Crystal record: FePbGe (P42/mcm)

FePbGe was built from FeSn2 (I4/mcm) by replacing 50% of the Sn by Pb in an ordered pattern, then replacing Sn by Ge, then rearranging the Pb and Ge atoms into a pattern of space group P42/mcm.

How was it computed?
The geometry is from r2SCAN (VASP, 500 eV cutoff) under symmetry constraints. Values from PBEsol (VASP) follow a separate relaxation.

Computing times, on virtual CPUs of a shared Intel Xeon server
Method | k-points | One run
r2SCAN (VASP) | 6×5×5 | not given
r2SCAN (GPAW) | 6×5×5 | 10 min on 8 CPUs
PBEsol (VASP) | 6×5×5 | not given
MS-PBEl (VASP) | 6×5×5 | not given
rSCAN (VASP) | 6×5×5 | not given
PBEsol+DMFT (w2dynamics) | 8×6×6 | not given
One run is the wall time to compute the 12-atom cell from scratch, at fixed geometry with those k-points, plus any analysis of its bands, orbitals and charges, which differs between methods. DMFT's k-points and times are for primitive cells, which can have fewer atoms, and one run covers its bands and all the iterations of its loop.

r2SCAN tends to overstate a metal's moments. The density of states is a broadened average over interpolated bands, and can be 20% or more from the value at the Fermi level itself. Bulk FePbGe (P42/mcm order) was computed with parallel spins. At its relaxed geometry under PBEsol, one antiparallel start ends about 115 meV per magnetic atom higher, and no other order was tried. That test may not hold for r2SCAN, which finds much larger moments.

Where are the atoms?
The crystal is tetragonal (P42/mcm). Its primitive cell in fractional coordinates:
a, b, c = 5.227, 6.606, 6.606 Å; α, β, γ = 90°, 90°, 90°
Fe 0.25 0.0158 0
Fe 0.75 0.5158 0.5
Fe 0.75 0.0158 0
Fe 0.25 0.5158 0.5
Pb 0 0.1921 0.6764
Pb 0 0.8394 0.3236
Pb 0.5 0.1921 0.3236
Pb 0.5 0.8394 0.6764
Ge 0.5 0.661 0.1452
Ge 0.5 0.3706 0.8548
Ge 0 0.661 0.8548
Ge 0 0.3706 0.1452

What is known of its stability?
At 0 K, the machine-learned potential MACE-MPA-0 finds it unstable against strain. In r2SCAN another ordering, of space group Pbcm, lies 62 meV/atom lower.

What does the calculation predict?
Property | Method and value
Formation energy (eV/atom) | r2SCAN gives 0.321, PBEsol gives 0.212
Spin moment per atom (μB) | r2SCAN gives 0.88, PBEsol gives 0.57
Volume per atom (Å³) | r2SCAN gives 19.01, PBEsol gives 17.47
Density of states within 0.4 eV of E_F (states/eV per atom) | r2SCAN gives 0.56, PBEsol gives 0.71

It has no band gap in r2SCAN, and the states at the Fermi level are mainly Fe d. Dynamical mean-field theory (PBEsol+DMFT in w2dynamics; U = 6.6 eV and J = 0.82 eV on Fe d) describes the paramagnet at 600 K. Such results depend on U and J. The paramagnet is a bad metal, in which d electrons of Fe scatter too strongly to form quasiparticles, so it has no mass enhancement. It has unscreened d moments of up to 1.9 μB.